Computed properties of HfBe7 (P-6m2)

HfBe7 was modelled from Be (P63/mmc) by replacing 12.5% of the Be by Hf in an ordered pattern.

Structure relaxed by PBEsol in the program VASP. Relaxed separately: the machine-learned potential PET-OMAD-S.

Computing times, on virtual CPUs of a shared server
Method | k-points | One run
PBEsol (VASP) | 10×10×10 | 40 s on 1 CPU
r2SCAN (VASP) | 10×10×10 | 2 min on 1 CPU
PET-OMAD-S | n/a | under 1 s on 1 CPU
One run is the wall time to compute the 8-atom cell from scratch, at fixed geometry with those k-points, plus any analysis of its bands, orbitals and charges, which differs between methods.

A machine-learned potential finds that this structure, once disturbed, distorts and gains at least 272 meV per atom. The density of states is a broadened average over interpolated bands, and can be 20% or more from the value at the Fermi level itself.

The crystal is hexagonal (P-6m2). Its primitive cell in fractional coordinates:
a, b, c = 3.678, 5.139, 5.139 Å; α, β, γ = 60°, 90°, 90°
Hf 0.75 0.8333 0.3333
Be 0.75 0.7969 0.8515
Be 0.75 0.3515 0.2969
Be 0.75 0.3515 0.8515
Be 0.25 0.2155 0.1423
Be 0.25 0.1667 0.6667
Be 0.25 0.6423 0.1423
Be 0.25 0.6423 0.7155

Formation energy (eV/atom): PBEsol gives 0.280, PET-OMAD-S gives 0.230
Volume per atom (Å³): PBEsol gives 10.52, PET-OMAD-S gives 10.53
Density of states within 0.4 eV of E_F (states/eV per atom): PBEsol gives 0.48

It has no band gap in PBEsol, and the states at the Fermi level are mainly Be p and Hf d.

At 0 K, PBEsol finds it unstable against strain. In PBEsol it is unstable against its elements.